Relaxed structures: FeVTe4

One point defect at a time was put into FeVTe4: Fe vacancy; Te vacancy (next to 3 Fe); Te vacancy (next to 3 V). The perfect cell has 24 atoms. Its lattice was held, and the atoms relaxed.

FeVTe4 (P-6m2), spin-polarized, relaxed in rev-vdW-DF2 (VASP):
{"group": "P-6m2", "cell": {"a": 3.582, "c": 13.091}, "sites": [["Fe", "1d", "1/3", "2/3", 0.5], ["Te", "2g", 0, 0, 0.3797], ["Te", "2h", "1/3", "2/3", 0.1323], ["V", "1a", 0, 0, 0]]}

A neutral Fe vacancy in FeVTe4 (P-6m2), 24-atom cell, spin-polarized, relaxed in rev-vdW-DF2 (VASP):
{"group": "P-6m2", "cell": {"a": 7.164, "c": 13.091}, "sites": [["Fe", "3k", 0.0396, 0.5198, 0.5], ["Te", "2g", 0, 0, 0.1335], ["Te", "2h", "1/3", "2/3", 0.3676], ["Te", "6n", 0.3491, 0.1745, 0.3901], ["Te", "6n", 0.5003, 0.0007, 0.1324], ["V", "1c", "1/3", "2/3", 0], ["V", "3j", 0.332, 0.166, 0]]}

A neutral Te vacancy (next to 3 Fe) in FeVTe4 (P-6m2), 24-atom cell, spin-polarized, relaxed in rev-vdW-DF2 (VASP):
{"group": "P3m1", "cell": {"a": 7.164, "c": 13.091}, "sites": [["Fe", "1c", "2/3", "1/3", 0.5053], ["Fe", "3d", 0.2023, 0.4045, 0.5053], ["Te", "1a", 0, 0, 0.5052], ["Te", "1c", "2/3", "1/3", 0.1363], ["Te", "1c", "2/3", "1/3", 0.8741], ["Te", "3d", 0.1667, 0.3335, 0.1381], ["Te", "3d", 0.1667, 0.3335, 0.8723], ["Te", "3d", 0.5037, 0.0073, 0.3791], ["Te", "3d", 0.5037, 0.0074, 0.6315], ["V", "1a", 0, 0, 0.0052], ["V", "3d", 0.0017, 0.5008, 0.0052]]}

A neutral Te vacancy (next to 3 V) in FeVTe4 (P-6m2), 24-atom cell, spin-polarized, relaxed in rev-vdW-DF2 (VASP):
23
Lattice="7.1636 0 0 -3.5818 6.2039 0 0 0 13.0907" pbc="T T T"
V 3.573 0 0.074
Te -0.007 2.068 0.074
V 2.267 3.381 0.074
V 4.881 3.381 0.074
V 3.574 5.645 0.074
Te 3.574 2.015 1.929
Te -1.753 5.196 1.929
Te 1.736 5.197 1.928
Te 7.155 0.001 5.034
Te 1.78 3.1 5.034
Te 5.366 3.1 5.035
Te -0.008 6.202 5.065
Fe -0.008 2.067 6.619
Fe 3.573 2.088 6.619
Fe -1.819 5.159 6.619
Fe 1.802 5.158 6.619
Te 7.155 0.001 8.205
Te 1.78 3.1 8.205
Te 5.366 3.1 8.204
Te -0.008 6.202 8.174
Te 3.574 2.015 11.31
Te -1.753 5.196 11.31
Te 1.736 5.197 11.31
